Relaxed structures: MnTe

Films of MnTe with (11-20) faces were cut to different thicknesses. Each has the bulk's composition, and bare surfaces. The in-plane lattice was held at the bulk's, and all atoms relaxed.

MnTe (P63/mmc), spin-polarized, relaxed in LDA (VASP):
{"group": "P6_3/mmc", "cell": {"a": 3.957, "c": 5.095}, "sites": [["Mn", "2a", 0, 0, 0], ["Te", "2c", "1/3", "2/3", 0.25]]}

The (11-20) surface of MnTe (P63/mmc), 4.0 Å film, spin-polarized, relaxed in LDA (VASP):
8
Lattice="5.0946 0 0 0 6.8538 0 0 0 15.0193" pbc="T T F"
Te 3.821 1.714 6.107
Te 1.274 5.14 6.107
Mn 0 0 7.51
Mn 2.547 0 7.51
Mn 0 3.427 7.51
Mn 2.547 3.427 7.51
Te 1.274 1.713 8.912
Te 3.821 5.14 8.912

The (11-20) surface of MnTe (P63/mmc), 6.1 Å film, spin-polarized, relaxed in LDA (VASP):
12
Lattice="5.0946 0 0 0 6.8538 0 0 0 17.0387" pbc="T T F"
Te 3.821 1.204 6.388
Te 1.274 5.65 6.388
Mn 0 3.427 6.76
Mn 2.547 3.427 6.76
Mn 0 0 8.519
Mn 2.547 0 8.519
Te 1.274 2.157 8.519
Te 3.821 4.697 8.519
Mn 0 3.427 10.278
Mn 2.547 3.427 10.278
Te 3.821 1.204 10.651
Te 1.274 5.65 10.651

The (11-20) surface of MnTe (P63/mmc), 8.1 Å film, spin-polarized, relaxed in LDA (VASP):
16
Lattice="5.0946 0 0 0 6.8538 0 0 0 19.058" pbc="T T F"
Te 3.821 1.249 6.25
Te 1.274 5.605 6.25
Mn 0 3.427 6.831
Mn 2.547 3.427 6.831
Mn 0 0 8.254
Mn 2.547 0 8.254
Te 1.274 2.259 8.715
Te 3.821 4.595 8.715
Te 3.821 1.168 10.343
Te 1.274 5.686 10.343
Mn 0 3.427 10.804
Mn 2.547 3.427 10.804
Mn 0 0 12.227
Mn 2.547 0 12.227
Te 1.274 2.178 12.808
Te 3.821 4.676 12.808
